Relaxed structures: Sc3InAl2N6

In Sc3InAl2N6, one Al atom in 8 (site 2 of 2) was replaced by Ga or Sn. All runs used one cell of 48 atoms, in which the atoms and the lattice relaxed.

Sc3InAl2N6 (Pm), relaxed in PBEsol:
{"group": "Pm", "cell": {"a": 4.444, "b": 4.42, "c": 6.837, "beta": 108.96}, "sites": [["Al", "1a", 0.0039, 0, 0.0078], ["Al", "1b", 0.1641, 0.5, 0.3277], ["In", "1b", 0.8352, 0.5, 0.6704], ["N", "1a", 0.1601, 0, 0.3203], ["N", "1a", 0.4989, 0, 0.9978], ["N", "1a", 0.8456, 0, 0.6912], ["N", "1b", 0.0119, 0.5, 0.0238], ["N", "1b", 0.3215, 0.5, 0.643], ["N", "1b", 0.6624, 0.5, 0.3253], ["Sc", "1a", 0.3314, 0, 0.6627], ["Sc", "1a", 0.6645, 0, 0.329], ["Sc", "1b", 0.5005, 0.5, 0.001]]}

Sc3InAl2N6 (Pm), relaxed in HSE06:
{"group": "Pm", "cell": {"a": 4.446, "b": 4.427, "c": 6.842, "beta": 108.96}, "sites": [["Al", "1a", 0.0041, 0, 0.0079], ["Al", "1b", 0.1631, 0.5, 0.3272], ["In", "1b", 0.8351, 0.5, 0.6703], ["N", "1a", 0.1595, 0, 0.319], ["N", "1a", 0.4988, 0, 0.9978], ["N", "1a", 0.8456, 0, 0.6912], ["N", "1b", 0.0118, 0.5, 0.0234], ["N", "1b", 0.3213, 0.5, 0.6425], ["N", "1b", 0.6638, 0.5, 0.3266], ["Sc", "1a", 0.3316, 0, 0.6632], ["Sc", "1a", 0.6643, 0, 0.3288], ["Sc", "1b", 0.5011, 0.5, 0.0022]]}

Ga substituting for Al (site 2 of 2) in Sc3InAl2N6 (Pm), 1 in 8, relaxed in PBEsol:
48
Lattice="4.4286 2.2271 6.4656 -4.4286 2.2271 6.4656 0 -8.9083 -0.0001" pbc="T T T"
Al 0.028 -4.457 0.047
Al 0.005 0.003 0.049
Sc 0.005 -6.689 2.13
N 0.08 -4.454 2.067
Sc 0.007 -2.219 2.124
N 0.026 0 2.071
N -2.214 -4.453 4.17
N 2.214 -4.451 4.175
N -2.214 -0.002 4.175
N 2.214 -0.003 4.173
In -2.214 -6.69 4.333
In 2.214 -6.683 4.333
Sc 0.015 -4.453 4.285
In -2.214 -2.217 4.331
In 2.214 -2.225 4.323
Sc 0.002 -0.001 4.286
N 0 -6.678 4.465
N 0.003 -2.23 4.468
Sc -2.214 -4.46 6.476
N 0 -4.453 6.453
Sc 2.214 -4.462 6.478
Al -0.028 -2.23 6.513
Sc -2.214 0.006 6.467
N 0 -0.001 6.452
Sc 2.214 0.008 6.471
Al -0.005 2.23 6.514
N -2.214 -2.23 6.606
N 2.214 -2.228 6.62
N -2.214 2.23 6.606
N 2.214 2.227 6.606
N -0.08 -2.227 8.532
N -0.026 2.227 8.537
N 2.214 -4.554 8.576
N -2.214 -4.476 8.567
Sc -0.005 -4.462 8.595
Al -2.214 -2.227 8.582
Ga 2.214 -2.218 8.596
N -2.214 0.023 8.565
Sc -0.007 0.008 8.589
N 2.214 0.092 8.574
Al -2.214 2.226 8.582
Al 2.214 2.228 8.583
Sc -0.015 -2.226 10.751
Sc -0.002 2.226 10.752
N 0 -4.451 10.931
N -0.003 -0.003 10.934
N 0 -2.226 12.918
N 0 2.226 12.918

Ga substituting for Al (site 2 of 2) in Sc3InAl2N6 (Pm), 1 in 8, relaxed in r2SCAN:
48
Lattice="4.4469 2.2359 6.4811 -4.4469 2.2359 6.4811 0 -8.9486 0.0017" pbc="T T T"
Al 0.004 -0.01 0.05
Sc 0.01 -6.725 2.134
N 0.086 -4.473 2.059
Sc 0.004 -2.231 2.127
N 0.025 0.004 2.063
N -2.223 -4.474 4.168
N 2.223 -4.471 4.176
N -2.223 0.002 4.174
N 2.223 -0.003 4.173
In 2.223 -6.716 4.349
Sc 0.015 -4.475 4.296
In -2.223 -2.23 4.337
In 2.223 -2.235 4.339
Sc 0.003 -0.002 4.299
In -2.223 -6.725 4.351
N 0.001 -6.706 4.488
N 0.001 -2.238 4.49
Sc -2.223 -4.485 6.497
N -0.002 -4.461 6.47
Sc 2.223 -4.486 6.498
Al -4.41 -2.255 6.53
Al -0.037 -2.255 6.53
Sc -2.223 0.005 6.49
N -0.001 0.012 6.47
Sc 2.223 0 6.499
Al -0.004 2.226 6.531
N -2.223 -2.24 6.622
N 2.223 -2.235 6.637
N -2.223 2.24 6.624
N 2.223 2.243 6.624
N -0.086 -2.237 8.54
N -0.025 2.24 8.544
N -2.223 -4.5 8.596
Sc -0.01 -4.489 8.615
N 2.223 -4.54 8.606
Ga 2.223 -2.288 8.612
Al -2.223 -2.239 8.6
N -2.223 0.029 8.595
Sc -0.004 0.005 8.608
N 2.223 0.118 8.601
Al -2.223 2.231 8.599
Al 2.223 2.216 8.6
Sc -0.015 -2.239 10.777
Sc -0.003 2.234 10.78
N -0.001 -4.471 10.969
N -0.001 -0.002 10.971
N 0.002 -2.225 12.951
N 0.001 2.248 12.951

Ga substituting for Al (site 2 of 2) in Sc3InAl2N6 (Pm), 1 in 8, relaxed in HSE06:
48
Lattice="4.4351 2.2271 6.4712 -4.4351 2.2271 6.4712 0 -8.9095 0.0004" pbc="T T T"
Al 0.032 -4.458 0.047
Al 0.004 0.003 0.049
Sc 0.007 -6.692 2.13
N 0.076 -4.455 2.06
Sc 0.006 -2.219 2.124
N 0.023 0.001 2.064
N -2.218 -4.454 4.171
N 2.218 -4.452 4.176
N -2.218 0 4.177
N 2.218 -0.002 4.174
In -2.218 -6.693 4.338
In 2.218 -6.685 4.338
Sc 0.014 -4.454 4.292
In -2.218 -2.219 4.332
In 2.218 -2.225 4.328
Sc 0.002 -0.001 4.294
N 0 -6.679 4.469
N 0.001 -2.23 4.472
Sc -2.218 -4.462 6.489
N -0.002 -4.454 6.458
Sc 2.218 -4.462 6.49
Al -0.032 -2.231 6.518
Sc -2.218 0.006 6.481
N -0.001 0 6.458
Sc 2.218 0.006 6.487
Al -0.004 2.23 6.52
N -2.218 -2.23 6.609
N 2.218 -2.227 6.619
N -2.218 2.23 6.611
N 2.218 2.229 6.61
N -0.076 -2.228 8.531
N -0.023 2.228 8.535
N -2.218 -4.476 8.584
Sc -0.007 -4.465 8.601
N 2.218 -4.532 8.592
Al -2.218 -2.228 8.587
Ga 2.218 -2.239 8.599
N -2.218 0.023 8.582
Sc -0.006 0.008 8.595
N 2.218 0.091 8.589
Al -2.218 2.225 8.587
Al 2.218 2.22 8.587
Sc -0.014 -2.227 10.763
Sc -0.002 2.226 10.765
N 0 -4.452 10.94
N -0.001 -0.003 10.943
N 0.002 -2.227 12.93
N 0.001 2.227 12.929

Sn substituting for Al (site 2 of 2) in Sc3InAl2N6 (Pm), 1 in 8, relaxed in PBEsol:
48
Lattice="4.4349 2.2295 6.5055 -4.4349 2.2295 6.5055 0 -8.9186 0.0002" pbc="T T T"
Al 0.007 -0.005 0.049
Sc 0.024 -6.716 2.139
N 0.064 -4.459 2.057
Sc 0.022 -2.204 2.129
N 0.008 0 2.068
N 2.217 -4.46 4.189
N -2.217 0.001 4.179
N 2.217 0.001 4.183
N -2.217 -4.459 4.283
In 2.217 -2.225 4.33
Sc 0 0.001 4.317
In -2.217 -6.719 4.393
In 2.217 -6.693 4.357
Sc 0.031 -4.46 4.351
In -2.217 -2.198 4.373
N -0.001 -6.686 4.503
N -0.007 -2.233 4.493
Sc -2.217 -4.472 6.527
N 0.003 -4.458 6.499
Sc 2.217 -4.492 6.504
Al -4.375 -2.226 6.525
Al -0.06 -2.226 6.525
Sc -2.217 0.011 6.516
N -0.004 0 6.488
Sc 2.217 0.03 6.479
N 2.217 -2.229 6.569
Al -0.007 2.225 6.555
N -2.217 -2.228 6.657
N -2.217 2.229 6.663
N 2.217 2.228 6.659
N -2.217 -4.466 8.639
Sc -0.024 -4.486 8.645
N 2.217 -4.513 8.647
Al -2.217 -2.236 8.638
N -0.064 -2.229 8.562
N -2.217 0.013 8.628
Sc -0.022 0.026 8.635
N 2.217 0.054 8.632
Al -2.217 2.229 8.639
N -0.008 2.229 8.574
Al 2.217 2.229 8.64
Sn 2.217 -2.23 8.65
Sc 0 2.231 10.822
Sc -0.031 -2.231 10.857
N 0.001 -4.457 11.009
N 0.007 -0.003 10.998
N -0.003 -2.229 13.005
N 0.004 2.229 12.993
